Relaxed structures: RuRh2NiAl4

In RuRh2NiAl4, a fraction x of the Ru atoms was replaced by Ir. Every composition used one cell of 16 atoms with 2 of these sites, and the atoms and the lattice relaxed.

RuRh2NiAl4 (Amm2), relaxed in r2SCAN (VASP):
{"group": "Amm2", "cell": {"a": 4.155, "b": 5.963, "c": 8.304}, "sites": [["Al", "4d", 0, 0.2477, 0.7496], ["Al", "4e", 0.5, 0.2471, 0.0001], ["Ni", "2b", 0.5, 0, 0.7496], ["Rh", "2a", 0, 0, 0.5025], ["Rh", "2b", 0.5, 0, 0.2515], ["Ru", "2a", 0, 0, 0.9971]]}

RuRh2NiAl4 (Amm2), relaxed in PBEsol (Quantum ESPRESSO):
{"group": "Amm2", "cell": {"a": 4.149, "b": 5.955, "c": 8.293}, "sites": [["Al", "4d", 0, 0.2474, 0.7496], ["Al", "4e", 0.5, 0.2473, 0.0001], ["Ni", "2b", 0.5, 0, 0.7498], ["Rh", "2a", 0, 0, 0.502], ["Rh", "2b", 0.5, 0, 0.2514], ["Ru", "2a", 0, 0, 0.9975]]}

IrRuRh4Ni2Al8 (Imm2), relaxed in PBEsol (Quantum ESPRESSO):
{"group": "Imm2", "cell": {"a": 5.904, "b": 8.353, "c": 8.356}, "sites": [["Al", "4c", 0.2436, 0.5, 0.7512], ["Al", "4c", 0.2479, 0, 0.748], ["Al", "8e", 0.2496, 0.2517, 0.0001], ["Ir", "2a", 0, 0, 0.9986], ["Ni", "4d", 0, 0.2494, 0.7516], ["Rh", "2a", 0, 0, 0.501], ["Rh", "2b", 0, 0.5, 0.4997], ["Rh", "4d", 0, 0.2487, 0.2501], ["Ru", "2b", 0, 0.5, 0.9986]]}

IrRh2NiAl4 (Amm2), relaxed in r2SCAN (VASP):
{"group": "Amm2", "cell": {"a": 4.21, "b": 5.855, "c": 8.435}, "sites": [["Al", "4d", 0, 0.2441, 0.7495], ["Al", "4e", 0.5, 0.2482, 0.5003], ["Ir", "2a", 0, 0, 0.9993], ["Ni", "2b", 0.5, 0, 0.753], ["Rh", "2a", 0, 0, 0.4988], ["Rh", "2b", 0.5, 0, 0.2493]]}

IrRh2NiAl4 (Amm2), relaxed in PBEsol (Quantum ESPRESSO):
{"group": "Amm2", "cell": {"a": 4.209, "b": 5.837, "c": 8.432}, "sites": [["Al", "4d", 0, 0.2439, 0.7494], ["Al", "4e", 0.5, 0.2478, 0.5004], ["Ir", "2a", 0, 0, 0.9997], ["Ni", "2b", 0.5, 0, 0.7535], ["Rh", "2a", 0, 0, 0.4982], ["Rh", "2b", 0.5, 0, 0.249]]}
